Crystal record: Li4CoPdIn2 (R3m)

Li4CoPdIn2 was derived from Li4CoAgIn2 (R3m; itself made from Li2PdIn by substitution) by replacing Ag by Pd.

How was it computed?
The geometry is from PBEsol (VASP, 520 eV cutoff) under symmetry constraints. Single-point runs followed with r2SCAN (VASP). Values from the machine-learned potential PET-OMat-S follow a separate relaxation.

Computing times, on virtual CPUs of a shared server
Method | k-points | One run
PBEsol (VASP) | 10×10×10 | 3.2 min on 8 CPUs
r2SCAN (VASP) | 10×10×10 | 15 min on 16 CPUs
PET-OMat-S | n/a | under 1 s on 1 CPU
One run is the wall time to compute the 8-atom cell from scratch, at fixed geometry with those k-points, plus any analysis of its bands, orbitals and charges, which differs between methods.

The density of states is a broadened average over interpolated bands, and can be 20% or more from the value at the Fermi level itself. The spins were started parallel, and another order may lie lower.

Where are the atoms?
data_Li4CoPdIn2
_symmetry_space_group_name_H-M 'R3m'
_symmetry_Int_Tables_number 160
_cell_length_a 4.38
_cell_length_b 4.38
_cell_length_c 21.532
_cell_angle_alpha 90
_cell_angle_beta 90
_cell_angle_gamma 120
loop_
_atom_site_label
_atom_site_fract_x
_atom_site_fract_y
_atom_site_fract_z
Li1 0 0 0.752
Li2 0 0 0.3734
Li3 0 0 0.248
Li4 0 0 0.877
Co1 0 0 0.9993
Pd1 0 0 0.5011
In1 0 0 0.1193
In2 0 0 0.6299

What does the calculation predict?
Property | Method and value
Formation energy (eV/atom) | PBEsol gives −0.253, PET-OMat-S gives −0.268
Spin moment per atom (μB) | PBEsol gives 0.03, r2SCAN gives 0.22
Volume per atom (Å³) | PBEsol gives 14.91, PET-OMat-S gives 15.59
Bulk modulus (GPa) | PET-OMat-S gives 58
Density of states at E_F (states/eV per atom) | PBEsol gives 0.53, r2SCAN gives 0.36

It has no band gap in PBEsol. With 13×13×13 k-points in place of 10×10×10, PBEsol gives a spin moment per atom of 0.00 μB.

What is known of its stability?
At 0 K, PET-OMat-S finds no imaginary vibration in a supercell of 32 atoms.